Relaxed structures: NbNiGe

Superlattices of NbNiGe and NbPtGe were built with (010) interfaces. Each has n planes of Ni and then n of Pt, and n was varied. Each stands free: its atoms and lattice relaxed, so the two kinds of layer share one in-plane lattice. The two pure crystals are given unstrained, in the same structure.

Nb2NiPtGe2 (Pmc21), 1 + 1 superlattice, relaxed in PBEsol (VASP):
{"group": "Pmc2_1", "cell": {"a": 3.806, "b": 7.347, "c": 6.372}, "sites": [["Ge", "2a", 0, 0.3904, 0.7708], ["Ge", "2b", 0.5, 0.1389, 0.232], ["Nb", "2a", 0, 0.081, 0.5265], ["Nb", "2b", 0.5, 0.4242, 0.4764], ["Ni", "2a", 0, 0.3091, 0.1485], ["Pt", "2b", 0.5, 0.1839, 0.8458]]}

Nb2NiPtGe2 (P21/c), 2 + 2 superlattice, relaxed in PBEsol (VASP):
{"group": "P2_1/c", "cell": {"a": 7.65, "b": 7.351, "c": 6.34, "beta": 90.11}, "sites": [["Ge", "4e", 0.1158, 0.6315, 0.7771], ["Ge", "4e", 0.364, 0.1137, 0.7376], ["Nb", "4e", 0.1171, 0.1652, 0.0277], ["Nb", "4e", 0.3655, 0.6799, 0.4783], ["Ni", "4e", 0.1205, 0.564, 0.1513], ["Pt", "4e", 0.3729, 0.0657, 0.3457]]}
